Relaxed structures: CdZn5S4Te2

In CdZn5S4Te2, every Zn atom was replaced by Be, Mg or Hg. Each began in the structure of CdZn5S4Te2, and the atoms and the lattice relaxed within its symmetry.

CdZn5S4Te2 (P3m1), relaxed in r2SCANh (our DFT code):
{"group": "P3m1", "cell": {"a": 4.039, "c": 19.885}, "sites": [["Cd", "1b", "1/3", "2/3", 0.9899], ["S", "1b", "1/3", "2/3", 0.1178], ["S", "1b", "1/3", "2/3", 0.792], ["S", "1c", "2/3", "1/3", 0.6402], ["S", "1c", "2/3", "1/3", 0.943], ["Te", "1b", "1/3", "2/3", 0.4694], ["Te", "1c", "2/3", "1/3", 0.2847], ["Zn", "1b", "1/3", "2/3", 0.338], ["Zn", "1b", "1/3", "2/3", 0.6743], ["Zn", "1c", "2/3", "1/3", 0.1518], ["Zn", "1c", "2/3", "1/3", 0.5233], ["Zn", "1c", "2/3", "1/3", 0.8256]]}

CdZn5S4Te2 (P3m1), relaxed in HSE06 (VASP):
{"group": "P3m1", "cell": {"a": 4.061, "c": 19.985}, "sites": [["Cd", "1b", "1/3", "2/3", 0.9898], ["S", "1b", "1/3", "2/3", 0.1176], ["S", "1b", "1/3", "2/3", 0.7922], ["S", "1c", "2/3", "1/3", 0.6402], ["S", "1c", "2/3", "1/3", 0.9435], ["Te", "1b", "1/3", "2/3", 0.4693], ["Te", "1c", "2/3", "1/3", 0.2846], ["Zn", "1b", "1/3", "2/3", 0.3378], ["Zn", "1b", "1/3", "2/3", 0.6744], ["Zn", "1c", "2/3", "1/3", 0.1517], ["Zn", "1c", "2/3", "1/3", 0.5231], ["Zn", "1c", "2/3", "1/3", 0.8259]]}

CdZn5S4Te2 (P3m1), relaxed in WC (SIESTA):
{"group": "P3m1", "cell": {"a": 4.04, "c": 19.897}, "sites": [["Cd", "1b", "1/3", "2/3", 0.9892], ["S", "1b", "1/3", "2/3", 0.1163], ["S", "1b", "1/3", "2/3", 0.7929], ["S", "1c", "2/3", "1/3", 0.6422], ["S", "1c", "2/3", "1/3", 0.9432], ["Te", "1b", "1/3", "2/3", 0.47], ["Te", "1c", "2/3", "1/3", 0.283], ["Zn", "1b", "1/3", "2/3", 0.3379], ["Zn", "1b", "1/3", "2/3", 0.6751], ["Zn", "1c", "2/3", "1/3", 0.1491], ["Zn", "1c", "2/3", "1/3", 0.5255], ["Zn", "1c", "2/3", "1/3", 0.8255]]}

CdBe5S4Te2 (P3m1), relaxed in PBEsol (our DFT code):
{"group": "P3m1", "cell": {"a": 3.707, "c": 18.51}, "sites": [["Be", "1b", "1/3", "2/3", 0.3424], ["Be", "1b", "1/3", "2/3", 0.6707], ["Be", "1c", "2/3", "1/3", 0.1605], ["Be", "1c", "2/3", "1/3", 0.5239], ["Be", "1c", "2/3", "1/3", 0.8172], ["Cd", "1b", "1/3", "2/3", 0.9938], ["S", "1b", "1/3", "2/3", 0.1285], ["S", "1b", "1/3", "2/3", 0.7838], ["S", "1c", "2/3", "1/3", 0.6362], ["S", "1c", "2/3", "1/3", 0.9295], ["Te", "1b", "1/3", "2/3", 0.4717], ["Te", "1c", "2/3", "1/3", 0.2919]]}

CdBe5S4Te2 (P3m1), relaxed in r2SCANh (our DFT code):
{"group": "P3m1", "cell": {"a": 3.735, "c": 18.629}, "sites": [["Be", "1b", "1/3", "2/3", 0.3423], ["Be", "1b", "1/3", "2/3", 0.6709], ["Be", "1c", "2/3", "1/3", 0.1611], ["Be", "1c", "2/3", "1/3", 0.5236], ["Be", "1c", "2/3", "1/3", 0.8176], ["Cd", "1b", "1/3", "2/3", 0.9933], ["S", "1b", "1/3", "2/3", 0.1283], ["S", "1b", "1/3", "2/3", 0.7836], ["S", "1c", "2/3", "1/3", 0.6357], ["S", "1c", "2/3", "1/3", 0.9295], ["Te", "1b", "1/3", "2/3", 0.4718], ["Te", "1c", "2/3", "1/3", 0.2923]]}

CdBe5S4Te2 (P3m1), relaxed in HSE06 (VASP):
{"group": "P3m1", "cell": {"a": 3.728, "c": 18.598}, "sites": [["Be", "1b", "1/3", "2/3", 0.3427], ["Be", "1b", "1/3", "2/3", 0.6705], ["Be", "1c", "2/3", "1/3", 0.1616], ["Be", "1c", "2/3", "1/3", 0.5236], ["Be", "1c", "2/3", "1/3", 0.8169], ["Cd", "1b", "1/3", "2/3", 0.9934], ["S", "1b", "1/3", "2/3", 0.129], ["S", "1b", "1/3", "2/3", 0.7831], ["S", "1c", "2/3", "1/3", 0.6356], ["S", "1c", "2/3", "1/3", 0.9288], ["Te", "1b", "1/3", "2/3", 0.472], ["Te", "1c", "2/3", "1/3", 0.2928]]}

CdMg5S4Te2 (P3m1), relaxed in PBEsol (our DFT code):
{"group": "P3m1", "cell": {"a": 4.21, "c": 20.436}, "sites": [["Cd", "1b", "1/3", "2/3", 0.9862], ["Mg", "1b", "1/3", "2/3", 0.3343], ["Mg", "1b", "1/3", "2/3", 0.6789], ["Mg", "1c", "2/3", "1/3", 0.1402], ["Mg", "1c", "2/3", "1/3", 0.5282], ["Mg", "1c", "2/3", "1/3", 0.829], ["S", "1b", "1/3", "2/3", 0.1102], ["S", "1b", "1/3", "2/3", 0.7982], ["S", "1c", "2/3", "1/3", 0.6478], ["S", "1c", "2/3", "1/3", 0.9491], ["Te", "1b", "1/3", "2/3", 0.4708], ["Te", "1c", "2/3", "1/3", 0.2771]]}

CdMg5S4Te2 (P3m1), relaxed in r2SCANh (our DFT code):
{"group": "P3m1", "cell": {"a": 4.222, "c": 20.52}, "sites": [["Cd", "1b", "1/3", "2/3", 0.9865], ["Mg", "1b", "1/3", "2/3", 0.3347], ["Mg", "1b", "1/3", "2/3", 0.6785], ["Mg", "1c", "2/3", "1/3", 0.1418], ["Mg", "1c", "2/3", "1/3", 0.5275], ["Mg", "1c", "2/3", "1/3", 0.8288], ["S", "1b", "1/3", "2/3", 0.1109], ["S", "1b", "1/3", "2/3", 0.7974], ["S", "1c", "2/3", "1/3", 0.6466], ["S", "1c", "2/3", "1/3", 0.9482], ["Te", "1b", "1/3", "2/3", 0.4708], ["Te", "1c", "2/3", "1/3", 0.2783]]}

CdMg5S4Te2 (P3m1), relaxed in HSE06 (VASP):
{"group": "P3m1", "cell": {"a": 4.223, "c": 20.545}, "sites": [["Cd", "1b", "1/3", "2/3", 0.9867], ["Mg", "1b", "1/3", "2/3", 0.3349], ["Mg", "1b", "1/3", "2/3", 0.6783], ["Mg", "1c", "2/3", "1/3", 0.1422], ["Mg", "1c", "2/3", "1/3", 0.5276], ["Mg", "1c", "2/3", "1/3", 0.8283], ["S", "1b", "1/3", "2/3", 0.1112], ["S", "1b", "1/3", "2/3", 0.797], ["S", "1c", "2/3", "1/3", 0.6465], ["S", "1c", "2/3", "1/3", 0.9477], ["Te", "1b", "1/3", "2/3", 0.4709], ["Te", "1c", "2/3", "1/3", 0.2786]]}

CdHg5S4Te2 (P3m1), relaxed in PBEsol (our DFT code):
{"group": "P3m1", "cell": {"a": 4.296, "c": 21.08}, "sites": [["Cd", "1b", "1/3", "2/3", 0.9877], ["Hg", "1b", "1/3", "2/3", 0.3348], ["Hg", "1b", "1/3", "2/3", 0.6776], ["Hg", "1c", "2/3", "1/3", 0.1428], ["Hg", "1c", "2/3", "1/3", 0.5238], ["Hg", "1c", "2/3", "1/3", 0.8335], ["S", "1b", "1/3", "2/3", 0.1085], ["S", "1b", "1/3", "2/3", 0.7993], ["S", "1c", "2/3", "1/3", 0.643], ["S", "1c", "2/3", "1/3", 0.9554], ["Te", "1b", "1/3", "2/3", 0.4661], ["Te", "1c", "2/3", "1/3", 0.2774]]}

CdHg5S4Te2 (P3m1), relaxed in WC (SIESTA):
{"group": "P3m1", "cell": {"a": 4.337, "c": 20.997}, "sites": [["Cd", "1b", "1/3", "2/3", 0.9881], ["Hg", "1b", "1/3", "2/3", 0.3333], ["Hg", "1b", "1/3", "2/3", 0.6773], ["Hg", "1c", "2/3", "1/3", 0.1411], ["Hg", "1c", "2/3", "1/3", 0.5231], ["Hg", "1c", "2/3", "1/3", 0.8335], ["S", "1b", "1/3", "2/3", 0.1093], ["S", "1b", "1/3", "2/3", 0.8001], ["S", "1c", "2/3", "1/3", 0.6441], ["S", "1c", "2/3", "1/3", 0.9563], ["Te", "1b", "1/3", "2/3", 0.4666], ["Te", "1c", "2/3", "1/3", 0.2771]]}
